Monoclinic NbVB8 from first principles

This crystal was modelled from CrB4 (Immm) by replacing Cr by V, then replacing 50% of the V by Nb in an ordered pattern.

Structure relaxed by r2SCAN in our DFT code. Relaxed separately: the hybrid HSE06 (our DFT code) and PBEsol (our DFT code).

Computing times, on virtual CPUs of a shared AMD EPYC server
Method | k-points | One run
r2SCAN (our DFT code) | 9×9×7 | 68 s on 1 CPU
r2SCAN (VASP) | 9×9×7 | not given
PBEsol (our DFT code) | 9×9×7 | 51 s on 1 CPU
TPSS (VASP) | 9×9×7 | not given
HSE06 (our DFT code) | 9×9×7 | 65 s on 4 CPUs
RPA@r2SCAN (VASP) | n/a | not given
One run is the wall time to compute the 10-atom cell from scratch, at fixed geometry with those k-points, plus any analysis of its bands, orbitals and charges, which differs between methods. The RPA's time for a cell covers about twenty starts of its program, on the primitive cell and several k-meshes, which count as one run.

HSE06 tends to make a metal's bands too wide and its moments too large, so a GGA is often nearer to measurement. The density of states is a broadened average over interpolated bands, and can be 20% or more from the value at the Fermi level itself.

The crystal is monoclinic (C2/m). Its primitive cell in POSCAR format:
NbVB8
1.0
-1.484 2.5009 -2.8678
1.484 -2.5009 -2.8678
-2.9627 -4.9986 0
B Nb V
8 1 1
Direct
0.7411 0.5662 0.8967
0.2604 0.0624 0.4088
0.7396 0.9376 0.5912
0.2589 0.4338 0.1033
0.0624 0.2604 0.5912
0.5662 0.7411 0.1033
0.4338 0.2589 0.8967
0.9376 0.7396 0.4088
0 0 0
0.5 0.5 0.5

Property | Method and value
Formation energy (eV/atom) | r2SCAN gives −0.177, HSE06 gives −0.185, PBEsol gives −0.202
Volume per atom (Å³) | r2SCAN gives 8.50, HSE06 gives 8.38, PBEsol gives 8.37
Bulk modulus (GPa) | HSE06 gives 264, PBEsol gives 258
Density of states within 0.4 eV of E_F (states/eV per atom) | r2SCAN gives 0.31, HSE06 gives 0.25, PBEsol gives 0.30
Shear modulus (GPa) | HSE06 gives 216, PBEsol gives 210

It has no band gap in r2SCAN, and the states at the Fermi level are mainly V d, B p and Nb d. It has none in HSE06 either.

At 0 K, r2SCAN finds no imaginary vibration at the zone centre, though the machine-learned potential PET-MAD-S 1.6 finds it unstable, with imaginary vibration in a supercell of 80 atoms (down to 180i cm⁻¹). Its r2SCAN energy of mixing from VB4 and NbB4 in the Immm structure is +31 meV/atom. The RPA's numerical error is about 5 meV per atom in a crystal with a clear gap and 15 in one without, or at times three times that, so it doesn't resolve smaller differences. In RPA@r2SCAN (VASP), at the r2SCAN geometry, this crystal's formation energy from the elements is −0.145 eV/atom, and its energy of mixing from VB4 and NbB4 in the Immm structure is 28.0 meV/atom.